Relaxed structures: MgHgSi2P4

In MgHgSi2P4, one Hg atom in 5 was replaced by Ag or Cd. All runs used one cell of 40 atoms, in which the atoms and the lattice relaxed.

Ag substituting for Hg in MgHgSi2P4 (I-4), 1 in 5, relaxed in r2SCAN:
{"group": "I-4", "cell": {"a": 12.722, "c": 10.314}, "sites": [["Ag", "2c", 0, 0.5, 0.25], ["Hg", "8g", 0.1001, 0.798, 0.7502], ["Mg", "2a", 0, 0, 0], ["Mg", "8g", 0.0979, 0.3018, 0.4925], ["P", "8g", 0.0339, 0.6391, 0.8794], ["P", "8g", 0.0395, 0.1652, 0.125], ["P", "8g", 0.0588, 0.1356, 0.6203], ["P", "8g", 0.0689, 0.658, 0.3668], ["P", "8g", 0.2313, 0.241, 0.8793], ["Si", "2b", 0, 0, 0.5], ["Si", "2d", 0, 0.5, 0.75], ["Si", "8g", 0.0987, 0.3004, 0.0044], ["Si", "8g", 0.1022, 0.8025, 0.2498]]}

Ag substituting for Hg in MgHgSi2P4 (I-4), 1 in 5, relaxed in PBEsol:
{"group": "I-4", "cell": {"a": 12.665, "c": 10.287}, "sites": [["Ag", "2c", 0, 0.5, 0.25], ["Hg", "8g", 0.1001, 0.798, 0.7501], ["Mg", "2a", 0, 0, 0], ["Mg", "8g", 0.0975, 0.3021, 0.4911], ["P", "8g", 0.0347, 0.6398, 0.879], ["P", "8g", 0.0402, 0.1646, 0.1259], ["P", "8g", 0.0579, 0.1365, 0.6203], ["P", "8g", 0.0687, 0.6565, 0.3652], ["P", "8g", 0.2315, 0.2419, 0.879], ["Si", "2b", 0, 0, 0.5], ["Si", "2d", 0, 0.5, 0.75], ["Si", "8g", 0.0983, 0.3005, 0.0047], ["Si", "8g", 0.1025, 0.8027, 0.2501]]}

Cd substituting for Hg in MgHgSi2P4 (I-4), 1 in 5, relaxed in r2SCAN:
{"group": "I-4", "cell": {"a": 12.699, "c": 10.417}, "sites": [["Cd", "2d", 0, 0.5, 0.75], ["Hg", "8g", 0.1003, 0.2002, 0.2498], ["Mg", "2a", 0, 0, 0], ["Mg", "8g", 0.0998, 0.7003, 0.5001], ["P", "8g", 0.0332, 0.3602, 0.1228], ["P", "8g", 0.04, 0.8333, 0.877], ["P", "8g", 0.0596, 0.8667, 0.3767], ["P", "8g", 0.0672, 0.3398, 0.6232], ["P", "8g", 0.2332, 0.7603, 0.1232], ["Si", "2b", 0, 0, 0.5], ["Si", "2c", 0, 0.5, 0.25], ["Si", "8g", 0.0998, 0.1997, 0.7498], ["Si", "8g", 0.1002, 0.7001, 0.0001]]}

Cd substituting for Hg in MgHgSi2P4 (I-4), 1 in 5, relaxed in PBEsol:
{"group": "I-4", "cell": {"a": 12.643, "c": 10.396}, "sites": [["Cd", "2d", 0, 0.5, 0.75], ["Hg", "8g", 0.1003, 0.2003, 0.2498], ["Mg", "2a", 0, 0, 0], ["Mg", "8g", 0.0997, 0.7003, 0.5001], ["P", "8g", 0.0338, 0.3594, 0.1233], ["P", "8g", 0.0408, 0.8338, 0.8765], ["P", "8g", 0.0587, 0.8662, 0.3762], ["P", "8g", 0.0667, 0.3406, 0.6238], ["P", "8g", 0.2337, 0.7595, 0.1237], ["Si", "2b", 0, 0, 0.5], ["Si", "2c", 0, 0.5, 0.25], ["Si", "8g", 0.0998, 0.1997, 0.7498], ["Si", "8g", 0.1002, 0.7001, 0.0001]]}
